Relaxed structures: CsBrF6

Films of CsBrF6 with (11-20) faces were cut to different thicknesses. Each has the bulk's composition, and bare surfaces. Indices refer to the conventional cell of the ordered crystal (R-3m). The in-plane lattice was held at the bulk's, and all atoms relaxed.

CsBrF6 (R-3m), relaxed in r2SCAN (VASP):
{"group": "R-3m", "cell": {"a": 5.736, "c": 15.519}, "sites": [["Br", "3b", 0, 0, 0.5], ["Cs", "3a", 0, 0, 0], ["F", "18h", 0.0235, 0.5118, 0.0968]]}

CsBrF6 (R-3m), relaxed in PBEsol (VASP):
{"group": "R-3m", "cell": {"a": 5.763, "c": 15.705}, "sites": [["Br", "3b", 0, 0, 0.5], ["Cs", "3a", 0, 0, 0], ["F", "18h", 0.0253, 0.5126, 0.0972]]}

The (11-20) surface of CsBrF6 (R-3m), 5.8 Å film, relaxed in r2SCAN (VASP):
16
Lattice="8.4033 0.0284 0 -0.5959 6.1131 0 0 0 18.5445" pbc="T T F"
F 0.975 2.631 6.453
F 6.832 3.511 6.453
Br -0.298 3.057 7.736
F 7.46 1.322 7.769
F 0.348 4.82 7.769
Cs 3.904 3.071 8.083
F 0.965 2.609 9.109
F 6.842 3.533 9.109
F 2.939 0.462 9.435
F 4.869 5.68 9.435
Cs 0 0 10.462
Br 4.202 0.014 10.809
F 4.847 1.777 10.776
F 2.96 4.364 10.776
F 2.929 0.44 12.092
F 4.879 5.701 12.092

The (11-20) surface of CsBrF6 (R-3m), 5.8 Å film, relaxed in PBEsol (VASP):
16
Lattice="8.467 -0.0006 0 -0.6217 6.1719 0 0 0 18.5445" pbc="T T F"
F 0.958 2.649 6.384
F 6.887 3.522 6.384
F 7.493 1.325 7.705
Br -0.311 3.086 7.665
F 0.352 4.846 7.705
Cs 3.923 3.086 8.215
F 0.95 2.617 9.043
F 6.896 3.554 9.043
F 2.973 0.469 9.501
F 4.872 5.703 9.501
Cs 0 0 10.329
F 4.896 1.76 10.839
F 2.949 4.411 10.839
Br 4.233 0 10.879
F 2.964 0.437 12.16
F 4.881 5.735 12.16

The (11-20) surface of CsBrF6 (R-3m), 8.6 Å film, relaxed in r2SCAN (VASP):
24
Lattice="8.4033 0.0284 0 -0.5959 6.1131 0 0 0 21.426" pbc="T T F"
F 1.002 2.654 6.509
F 6.806 3.488 6.509
F 7.488 1.314 7.848
Br -0.298 3.057 7.802
F 0.32 4.827 7.848
Cs 3.904 3.071 7.917
F 0.976 2.627 9.147
F 6.831 3.515 9.147
F 2.941 0.397 9.369
F 4.866 5.744 9.369
Cs 0 0 10.713
Br 4.202 0.014 10.713
F 4.744 1.818 10.713
F 3.064 4.324 10.713
F 2.941 0.397 12.057
F 4.866 5.744 12.057
F 0.976 2.627 12.279
F 6.831 3.515 12.279
Cs 3.904 3.071 13.509
F 7.488 1.314 13.578
Br -0.298 3.057 13.624
F 0.32 4.827 13.578
F 1.002 2.654 14.917
F 6.806 3.488 14.917

The (11-20) surface of CsBrF6 (R-3m), 8.6 Å film, relaxed in PBEsol (VASP):
24
Lattice="8.467 -0.0006 0 -0.6217 6.1719 0 0 0 21.426" pbc="T T F"
F 1.006 2.713 6.485
F 6.839 3.458 6.485
F 7.58 1.3 7.829
Br -0.311 3.086 7.776
F 0.266 4.872 7.829
Cs 3.923 3.086 7.945
F 0.97 2.674 9.124
F 6.875 3.498 9.124
F 2.971 0.39 9.369
F 4.874 5.781 9.369
Cs 0 0 10.713
Br 4.233 0 10.713
F 4.775 1.806 10.713
F 3.07 4.365 10.713
F 2.971 0.39 12.057
F 4.874 5.781 12.057
F 0.97 2.674 12.302
F 6.875 3.498 12.302
Cs 3.923 3.086 13.481
F 7.58 1.3 13.597
F 0.266 4.872 13.597
Br -0.311 3.086 13.65
F 1.006 2.713 14.941
F 6.839 3.458 14.941

The (11-20) surface of CsBrF6 (R-3m), 11.5 Å film, relaxed in r2SCAN (VASP):
32
Lattice="8.4033 0.0284 0 -0.5959 6.1131 0 0 0 24.3075" pbc="T T F"
F 0.986 2.639 6.438
F 6.822 3.503 6.438
Br -0.298 3.057 7.727
F 7.468 1.32 7.766
F 0.339 4.822 7.766
Cs 3.904 3.071 7.974
F 0.975 2.614 9.082
F 6.833 3.528 9.082
F 2.938 0.414 9.392
F 4.869 5.727 9.392
Cs 0 0 10.563
Br 4.202 0.014 10.751
F 4.766 1.81 10.757
F 3.041 4.331 10.757
F 2.937 0.408 12.069
F 4.87 5.733 12.069
F 0.966 2.662 12.239
F 6.841 3.479 12.239
F 7.541 1.289 13.55
Br -0.298 3.057 13.557
F 0.267 4.853 13.55
Cs 3.904 3.071 13.744
F 0.966 2.657 14.915
F 6.842 3.485 14.915
F 2.929 0.457 15.225
F 4.878 5.684 15.225
Cs 0 0 16.333
F 4.839 1.779 16.541
F 2.968 4.362 16.541
Br 4.202 0.014 16.581
F 2.918 0.432 17.869
F 4.89 5.709 17.869

The (11-20) surface of CsBrF6 (R-3m), 11.5 Å film, relaxed in PBEsol (VASP):
32
Lattice="8.467 -0.0006 0 -0.6217 6.1719 0 0 0 24.3075" pbc="T T F"
F 0.987 2.69 6.405
F 6.859 3.482 6.405
F 7.547 1.308 7.741
Br -0.311 3.086 7.693
F 0.299 4.863 7.741
Cs 3.923 3.086 8.016
F 0.965 2.651 9.051
F 6.88 3.52 9.051
F 2.971 0.416 9.377
F 4.875 5.755 9.377
Cs 0 0 10.494
Br 4.233 0 10.736
F 4.813 1.793 10.739
F 3.032 4.378 10.739
F 2.97 0.412 12.052
F 4.876 5.759 12.052
F 0.953 2.674 12.256
F 6.892 3.498 12.256
F 7.576 1.292 13.568
Br -0.311 3.086 13.571
F 0.269 4.88 13.568
Cs 3.923 3.086 13.814
F 0.952 2.67 14.931
F 6.893 3.502 14.931
F 2.958 0.435 15.257
F 4.888 5.737 15.257
Cs 0 0 16.292
Br 4.233 0 16.615
F 4.843 1.777 16.567
F 3.002 4.394 16.567
F 2.936 0.396 17.902
F 4.909 5.775 17.902

The (11-20) surface of CsBrF6 (R-3m), 14.4 Å film, relaxed in r2SCAN (VASP):
40
Lattice="8.4033 0.0284 0 -0.5959 6.1131 0 0 0 27.1891" pbc="T T F"
F 0.99 2.634 6.457
F 6.818 3.508 6.457
Br -0.298 3.057 7.746
F 7.461 1.323 7.789
F 0.346 4.818 7.789
Cs 3.904 3.071 7.919
F 0.971 2.609 9.098
F 6.836 3.532 9.098
F 2.938 0.402 9.342
F 4.869 5.74 9.342
Cs 0 0 10.614
Br 4.202 0.014 10.694
F 4.749 1.816 10.697
F 3.058 4.326 10.697
F 2.935 0.396 12.021
F 4.873 5.746 12.021
F 0.973 2.651 12.264
F 6.834 3.49 12.264
F 7.528 1.294 13.595
Br -0.298 3.057 13.595
Cs 3.904 3.071 13.595
F 0.28 4.847 13.595
F 0.973 2.651 14.925
F 6.834 3.49 14.925
F 2.935 0.396 15.168
F 4.873 5.746 15.168
Br 4.202 0.014 16.495
F 4.749 1.816 16.492
F 3.058 4.326 16.492
Cs 0 0 16.575
F 2.938 0.402 17.847
F 4.869 5.74 17.847
F 0.971 2.609 18.091
F 6.836 3.532 18.091
Cs 3.904 3.071 19.27
F 7.461 1.323 19.4
Br -0.298 3.057 19.443
F 0.346 4.818 19.4
F 0.99 2.634 20.732
F 6.818 3.508 20.732

The (11-20) surface of CsBrF6 (R-3m), 14.4 Å film, relaxed in PBEsol (VASP):
40
Lattice="8.467 -0.0006 0 -0.6217 6.1719 0 0 0 27.1891" pbc="T T F"
F 0.996 2.705 6.34
F 6.849 3.466 6.34
Br -0.311 3.086 7.629
F 7.568 1.302 7.68
F 0.277 4.869 7.68
Cs 3.923 3.086 7.873
F 0.967 2.664 8.984
F 6.878 3.507 8.984
F 2.97 0.399 9.252
F 4.875 5.772 9.252
Cs 0 0 10.498
Br 4.233 0 10.607
F 4.79 1.801 10.612
F 3.055 4.37 10.612
F 2.965 0.397 11.932
F 4.88 5.774 11.932
F 0.961 2.667 12.263
F 6.884 3.505 12.263
F 7.567 1.298 13.595
Br -0.311 3.086 13.595
Cs 3.923 3.086 13.595
F 0.278 4.873 13.595
F 0.961 2.667 14.926
F 6.884 3.505 14.926
F 2.965 0.397 15.257
F 4.88 5.774 15.257
Br 4.233 0 16.582
F 4.79 1.801 16.577
F 3.055 4.37 16.577
Cs 0 0 16.692
F 2.97 0.399 17.937
F 4.875 5.772 17.937
F 0.967 2.664 18.205
F 6.878 3.507 18.205
Cs 3.923 3.086 19.316
F 7.568 1.302 19.509
F 0.277 4.869 19.509
Br -0.311 3.086 19.56
F 0.996 2.705 20.849
F 6.849 3.466 20.849
